Crystal record: EuSnO2S (P4/mmm)

This crystal was derived from EuTiO2S (P4/mmm; itself made from EuTiO3 by substitution) by replacing Ti by Sn.

Method
Structure relaxed by PBEsol in the program VASP. Relaxed separately: the machine-learned potential MACE-MPA-0.

Computing times, on virtual CPUs of a shared server
Method | k-points | One run
PBEsol (VASP) | 10×10×8 | 2.7 min on 4 CPUs
MACE-MPA-0 | n/a | under 1 s on 1 CPU
One run is the wall time to compute the 5-atom cell from scratch, at fixed geometry with those k-points, plus any analysis of its bands, orbitals and charges, which differs between methods.

A machine-learned potential finds that this structure, once disturbed, distorts and gains at least 288 meV per atom. The formation energy's elemental references include the S8 molecule. PBEsol: Without U the 4f levels lie too near the Fermi level. The spins were started parallel, and another order may lie lower.

Structure
The crystal is tetragonal (P4/mmm). Its primitive cell in extended XYZ format, in Å:
5
Lattice="4.099 0 0 0 4.099 0 0 0 5.0244" pbc="T T T"
O 0 2.05 2.512
O 2.05 0 2.512
S 2.05 2.05 0
Sn 2.05 2.05 2.512
Eu 0 0 0

Properties
Formation energy (eV/atom): PBEsol gives −1.700
Spin moment per atom (μB): PBEsol gives 1.36
Volume per atom (Å³): PBEsol gives 16.88, MACE-MPA-0 gives 17.21
Bulk modulus (GPa): MACE-MPA-0 gives 92

It has no band gap in PBEsol, and the states at the Fermi level are mainly Eu f.

Stability
At 0 K, MACE-MPA-0 finds it unstable, with imaginary vibration at the zone centre (down to 161i cm⁻¹).